Relaxed structures: Sn2Si3C2Ge3

In Sn2Si3C2Ge3, one Sn atom in 6 was replaced by Al, Ga or Pb. All runs used one cell of 30 atoms, in which the atoms and the lattice relaxed.

Sn2Si3C2Ge3 (C2), relaxed in r2SCAN (our DFT code):
{"group": "C2", "cell": {"a": 11.389, "b": 5.264, "c": 8.234, "beta": 132.74}, "sites": [["C", "4c", 0.1863, 0.8685, 0.058], ["Ge", "2b", 0, 0.7938, 0.5], ["Ge", "4c", 0.0687, 0.3485, 0.2514], ["Si", "2a", 0, 0.0214, 0], ["Si", "4c", 0.1464, 0.6022, 0.8602], ["Sn", "4c", 0.2082, 0.1482, 0.6325]]}

Sn2Si3C2Ge3 (C2), relaxed in PBEsol (our DFT code):
{"group": "C2", "cell": {"a": 11.302, "b": 5.255, "c": 8.176, "beta": 132.4}, "sites": [["C", "4c", 0.1858, 0.8687, 0.0568], ["Ge", "2b", 0, 0.7894, 0.5], ["Ge", "4c", 0.0676, 0.3497, 0.2471], ["Si", "2a", 0, 0.0151, 0], ["Si", "4c", 0.1487, 0.6024, 0.8629], ["Sn", "4c", 0.2067, 0.152, 0.6312]]}

Sn2Si3C2Ge3 (C2), relaxed in LDA (CP2K):
{"group": "C2", "cell": {"a": 11.231, "b": 5.196, "c": 8.114, "beta": 132.72}, "sites": [["C", "4c", 0.1864, 0.8681, 0.5588], ["Ge", "2a", 0, 0.7947, 0], ["Ge", "4c", 0.0692, 0.3494, 0.7515], ["Si", "2b", 0, 0.0193, 0.5], ["Si", "4c", 0.1472, 0.6023, 0.3611], ["Sn", "4c", 0.2081, 0.1482, 0.1317]]}

Al substituting for Sn in Sn2Si3C2Ge3 (C2), 1 in 6, relaxed in r2SCAN (our DFT code):
30
Lattice="-5.599 0.0084 -5.9611 5.7117 -0.0007 -6.0719 5.6618 -7.8793 -0.0503" pbc="T T T"
Ge 2.257 -1.844 -10.582
Si 6.156 -5.765 -9.929
Si 0.443 -3.165 -9.862
C 4.712 -4.551 -9.42
C -0.981 -1.924 -9.36
Si 2.902 -0.087 -9.091
Si 2.933 -5.365 -9.012
C 6.784 -7.182 -8.747
C 1.124 -4.557 -8.686
Si 5.37 -3.153 -8.231
Si -0.335 -0.508 -8.185
Ge 3.532 -1.825 -7.587
Ge 3.63 -6.973 -7.386
Sn 7.264 -6.026 -6.866
Sn 1.688 -3.428 -6.807
Sn -3.943 -0.733 -6.796
Ge 5.565 -4.208 -6.054
Ge 0.059 -6.776 -6.027
Ge 0.076 -1.537 -6.029
Sn 4.099 -0.786 -5.278
Sn -1.544 -3.396 -5.201
Al 4.164 -6.1 -5.139
Ge 7.901 -7.077 -4.579
Ge 2.366 -4.55 -4.564
Si 0.409 -0.523 -3.861
C 4.637 -7.163 -3.465
Si 2.838 -2.748 -3.066
C 1.085 -1.924 -2.681
Si 5.279 -5.793 -2.247
Ge 3.457 -4.459 -1.528

Al substituting for Sn in Sn2Si3C2Ge3 (C2), 1 in 6, relaxed in PBEsol (our DFT code):
30
Lattice="-5.5452 0.0078 -5.9375 5.6883 0.0019 -6.0774 5.621 -7.8619 -0.0636" pbc="T T T"
Ge 2.277 -1.841 -10.547
Si 6.127 -5.746 -9.91
Si 0.455 -3.158 -9.836
C 4.7 -4.537 -9.411
C -0.951 -1.919 -9.337
Si 2.903 -0.047 -9.087
Si 2.936 -5.32 -9.003
C 6.754 -7.162 -8.755
C 1.139 -4.548 -8.684
Si 5.366 -3.144 -8.25
Si -0.303 -0.505 -8.19
Ge 3.516 -1.825 -7.618
Ge 3.622 -6.956 -7.395
Sn 7.201 -6.021 -6.86
Sn 1.691 -3.444 -6.793
Sn -3.899 -0.748 -6.772
Ge 5.501 -4.168 -6.061
Ge 0.075 -6.737 -6.014
Ge 0.098 -1.51 -6.023
Sn 4.096 -0.803 -5.295
Sn -1.51 -3.402 -5.199
Al 4.166 -6.111 -5.14
Ge 7.87 -7.067 -4.567
Ge 2.373 -4.554 -4.536
Si 0.412 -0.526 -3.839
C 4.618 -7.156 -3.455
Si 2.83 -2.716 -3.071
C 1.087 -1.923 -2.688
Si 5.26 -5.781 -2.27
Ge 3.421 -4.464 -1.556

Al substituting for Sn in Sn2Si3C2Ge3 (C2), 1 in 6, relaxed in LDA (CP2K):
30
Lattice="-5.5213 0.0101 -5.8756 5.6389 0.0001 -5.991 5.5872 -7.7798 -0.051" pbc="T T T"
Ge 2.236 -1.825 -10.439
Si 6.078 -5.688 -9.788
Si 0.437 -3.123 -9.721
C 4.651 -4.486 -9.299
C -0.967 -1.895 -9.235
Si 2.866 -0.072 -8.967
Si 2.9 -5.281 -8.89
C 6.701 -7.085 -8.622
C 1.116 -4.497 -8.564
Si 5.308 -3.109 -8.129
Si -0.322 -0.5 -8.078
Ge 3.485 -1.805 -7.485
Ge 3.584 -6.884 -7.288
Sn 7.164 -5.944 -6.766
Sn 1.675 -3.383 -6.712
Sn -3.882 -0.72 -6.695
Ge 5.477 -4.15 -5.977
Ge 0.065 -6.693 -5.939
Ge 0.082 -1.52 -5.947
Sn 4.042 -0.772 -5.214
Al 4.117 -6.042 -5.065
Sn -1.523 -3.347 -5.135
Ge 7.804 -6.99 -4.517
Ge 2.347 -4.496 -4.505
Si 0.407 -0.519 -3.8
C 4.578 -7.082 -3.405
Si 2.804 -2.704 -3.025
C 1.079 -1.898 -2.641
Si 5.214 -5.721 -2.218
Ge 3.404 -4.411 -1.506

Ga substituting for Sn in Sn2Si3C2Ge3 (C2), 1 in 6, relaxed in r2SCAN (our DFT code):
30
Lattice="-5.6004 0.0082 -5.9555 5.7147 0.0021 -6.0677 5.6619 -7.8785 -0.0493" pbc="T T T"
Ge 2.261 -1.845 -10.569
Si 6.161 -5.766 -9.922
Si 0.444 -3.162 -9.852
C 4.717 -4.55 -9.413
C -0.979 -1.919 -9.348
Si 2.91 -0.088 -9.082
Si 2.936 -5.362 -9.003
C 6.793 -7.18 -8.738
C 1.125 -4.558 -8.681
Si 5.373 -3.153 -8.222
Si -0.326 -0.504 -8.172
Ge 3.539 -1.825 -7.576
Ge 3.625 -6.977 -7.379
Sn 7.278 -6.024 -6.856
Sn 1.688 -3.423 -6.809
Sn -3.948 -0.735 -6.784
Ge 0.056 -6.776 -6.024
Ge 5.581 -4.216 -6.043
Ge 0.079 -1.538 -6.02
Sn 4.102 -0.781 -5.271
Ga 4.134 -6.076 -5.165
Sn -1.544 -3.396 -5.198
Ge 7.901 -7.079 -4.567
Ge 2.357 -4.539 -4.565
Si 0.405 -0.52 -3.858
C 4.625 -7.165 -3.458
Si 2.842 -2.742 -3.06
C 1.085 -1.924 -2.678
Si 5.278 -5.791 -2.251
Ge 3.46 -4.459 -1.531

Ga substituting for Sn in Sn2Si3C2Ge3 (C2), 1 in 6, relaxed in PBEsol (our DFT code):
30
Lattice="-5.5519 0.0079 -5.9319 5.6918 0.0046 -6.0687 5.6243 -7.8607 -0.0602" pbc="T T T"
Ge 2.277 -1.843 -10.531
Si 6.131 -5.747 -9.897
Si 0.453 -3.154 -9.822
C 4.703 -4.538 -9.398
C -0.952 -1.913 -9.321
Si 2.908 -0.051 -9.074
Si 2.937 -5.318 -8.987
C 6.764 -7.159 -8.74
C 1.137 -4.547 -8.675
Si 5.367 -3.146 -8.233
Si -0.299 -0.5 -8.175
Ge 3.52 -1.824 -7.6
Ge 3.615 -6.959 -7.381
Sn 7.225 -6.02 -6.846
Sn 1.685 -3.435 -6.79
Sn -3.91 -0.751 -6.761
Ge 0.07 -6.736 -6.01
Ge 5.527 -4.182 -6.042
Ge 0.093 -1.51 -6.013
Sn 4.1 -0.797 -5.283
Ga 4.132 -6.086 -5.16
Sn -1.513 -3.404 -5.193
Ge 7.874 -7.068 -4.55
Ge 2.364 -4.541 -4.536
Si 0.405 -0.524 -3.836
C 4.607 -7.153 -3.451
Si 2.833 -2.709 -3.064
C 1.083 -1.924 -2.684
Si 5.261 -5.779 -2.272
Ge 3.428 -4.46 -1.558

Ga substituting for Sn in Sn2Si3C2Ge3 (C2), 1 in 6, relaxed in LDA (CP2K):
30
Lattice="-5.524 0.0109 -5.8708 5.6409 0.0029 -5.9854 5.5881 -7.7808 -0.0481" pbc="T T T"
Ge 2.239 -1.826 -10.427
Si 6.082 -5.69 -9.78
Si 0.437 -3.12 -9.711
C 4.656 -4.486 -9.29
C -0.966 -1.889 -9.224
Si 2.87 -0.076 -8.957
Si 2.902 -5.278 -8.878
C 6.71 -7.084 -8.61
C 1.115 -4.496 -8.557
Si 5.309 -3.109 -8.117
Si -0.317 -0.494 -8.067
Ge 3.487 -1.806 -7.472
Ge 3.578 -6.889 -7.28
Sn 7.181 -5.942 -6.755
Sn 1.67 -3.379 -6.708
Sn -3.888 -0.721 -6.684
Ge 5.497 -4.16 -5.964
Ge 0.06 -6.695 -5.935
Ge 0.081 -1.516 -5.939
Sn 4.041 -0.767 -5.206
Ga 4.086 -6.02 -5.089
Sn -1.521 -3.347 -5.13
Ge 7.803 -6.991 -4.505
Ge 2.339 -4.487 -4.503
Si 0.401 -0.516 -3.797
C 4.567 -7.084 -3.396
Si 2.808 -2.7 -3.018
C 1.077 -1.898 -2.637
Si 5.213 -5.72 -2.22
Ge 3.411 -4.408 -1.506

Pb substituting for Sn in Sn2Si3C2Ge3 (C2), 1 in 6, relaxed in r2SCAN (our DFT code):
30
Lattice="-5.6372 0.0029 -6.0116 5.7519 0.0003 -6.1243 5.6964 -7.9167 -0.0543" pbc="T T T"
Ge 2.308 -1.834 -10.638
Si 6.17 -5.817 -9.999
Si 0.483 -3.176 -9.955
C 4.726 -4.578 -9.497
C -0.96 -1.947 -9.447
Si 2.928 -5.376 -9.149
Si 2.944 -0.118 -9.11
C 6.841 -7.222 -8.811
C 1.138 -4.582 -8.761
Si 5.393 -3.171 -8.31
Si -0.296 -0.545 -8.257
Ge 3.54 -7.153 -7.698
Ge 3.568 -1.847 -7.598
Sn 7.384 -6.057 -6.946
Sn 1.672 -3.415 -6.886
Sn -4.025 -0.785 -6.822
Ge 0.064 -6.819 -6.054
Ge 5.798 -4.158 -6.14
Ge 0.053 -1.537 -6.062
Pb 4.107 -6.066 -5.35
Sn -1.565 -3.418 -5.251
Sn 4.129 -0.778 -5.3
Ge 7.93 -7.116 -4.641
Ge 2.207 -4.445 -4.566
Si 0.42 -0.537 -3.868
C 4.685 -7.254 -3.365
Si 2.879 -2.745 -3.051
C 1.084 -1.942 -2.69
Si 5.337 -5.823 -2.229
Ge 3.519 -4.48 -1.545

Pb substituting for Sn in Sn2Si3C2Ge3 (C2), 1 in 6, relaxed in PBEsol (our DFT code):
30
Lattice="-5.5755 0.0019 -5.989 5.7226 -0.0006 -6.133 5.6508 -7.9024 -0.0711" pbc="T T T"
Ge 2.331 -1.84 -10.605
Si 6.138 -5.809 -9.988
Si 0.495 -3.174 -9.928
C 4.717 -4.571 -9.492
C -0.925 -1.946 -9.426
Si 2.929 -5.33 -9.149
Si 2.945 -0.085 -9.106
C 6.81 -7.211 -8.829
C 1.151 -4.575 -8.761
Si 5.384 -3.167 -8.334
Si -0.257 -0.547 -8.264
Ge 3.515 -7.153 -7.74
Ge 3.548 -1.853 -7.624
Sn 7.334 -6.067 -6.951
Sn 1.668 -3.434 -6.872
Sn -3.989 -0.805 -6.792
Ge 5.769 -4.127 -6.149
Ge 0.072 -1.509 -6.054
Ge 0.077 -6.781 -6.048
Pb 4.098 -6.086 -5.371
Sn 4.12 -0.798 -5.313
Sn -1.526 -3.432 -5.249
Ge 7.891 -7.11 -4.631
Ge 2.219 -4.446 -4.538
Si 0.416 -0.536 -3.846
C 4.657 -7.24 -3.365
Si 2.865 -2.704 -3.054
C 1.082 -1.939 -2.698
Si 5.311 -5.812 -2.259
Ge 3.484 -4.476 -1.579

Pb substituting for Sn in Sn2Si3C2Ge3 (C2), 1 in 6, relaxed in LDA (CP2K):
30
Lattice="-5.5559 0.0018 -5.9191 5.6735 0.0006 -6.0344 5.6155 -7.8108 -0.0561" pbc="T T T"
Ge 2.284 -1.818 -10.481
Si 6.084 -5.74 -9.847
Si 0.474 -3.135 -9.798
C 4.659 -4.517 -9.362
C -0.949 -1.919 -9.308
Si 2.89 -5.297 -9.008
Si 2.904 -0.104 -8.98
C 6.749 -7.125 -8.679
C 1.128 -4.52 -8.625
Si 5.322 -3.131 -8.193
Si -0.288 -0.537 -8.137
Ge 3.494 -7.052 -7.56
Ge 3.514 -1.825 -7.485
Sn 7.285 -5.98 -6.84
Sn 1.654 -3.37 -6.779
Sn -3.96 -0.776 -6.714
Ge 0.066 -6.733 -5.967
Ge 5.714 -4.113 -6.046
Ge 0.054 -1.523 -5.972
Pb 4.053 -5.973 -5.267
Sn -1.545 -3.375 -5.177
Sn 4.071 -0.767 -5.227
Ge 7.826 -7.026 -4.574
Ge 2.19 -4.398 -4.503
Si 0.412 -0.531 -3.809
C 4.613 -7.148 -3.335
Si 2.839 -2.698 -3.009
C 1.072 -1.915 -2.646
Si 5.265 -5.745 -2.206
Ge 3.461 -4.426 -1.524
